Computed properties of HfRu2VO8 (P-4m2)

This crystal was built from HfTi2VO8 (P-4m2; itself made from TiO2 by substitution) by replacing Ti by Ru.

Structure relaxed by r2SCAN in the program VASP. Relaxed separately: PBEsol (VASP) and the machine-learned potential PET-OMat-S.

Computing times, on virtual CPUs of a shared Intel Xeon server
Method | k-points | One run
r2SCAN (VASP) | 9×9×4 | 5.3 min on 4 CPUs
PBEsol (VASP) | 9×9×4 | 2 min on 4 CPUs
LAK (VASP) | 9×9×4 | 14 min on 1 CPU
PET-OMat-S | n/a | under 1 s on 1 CPU
One run is the wall time to compute the 12-atom cell from scratch, at fixed geometry with those k-points, plus any analysis of its bands, orbitals and charges, which differs between methods.

The density of states is a broadened average over interpolated bands, and can be 20% or more from the value at the Fermi level itself.

Method | Formation energy (eV/atom) | Volume per atom (Å³) | Bulk modulus (GPa) | Density of states within 0.4 eV of E_F (states/eV per atom)
r2SCAN | −2.043 | 12.16 | n/a | 0.64
PBEsol | −1.914 | 12.06 | n/a | 0.70
PET-OMat-S | n/a | 12.58 | 168 | n/a

It has no band gap in r2SCAN, and the states at the Fermi level are mainly Ru d.

At 0 K, PET-OMat-S finds no imaginary vibration in a supercell of 48 atoms.

The crystal is tetragonal (P-4m2). Its primitive cell in POSCAR format:
HfRu2VO8
1.0
-3.8202 0 0
0 -3.8202 0
0 0 9.9952
O Ru V Hf
8 2 1 1
Direct
0.5 0.5 0.2183
0.5 0 0.941
0.5 0.5 0.7817
0.5 0 0.5312
0 0 0.6876
0 0.5 0.4688
0 0 0.3124
0 0.5 0.059
0.5 0 0.735
0 0.5 0.265
0 0 0.5
0.5 0.5 0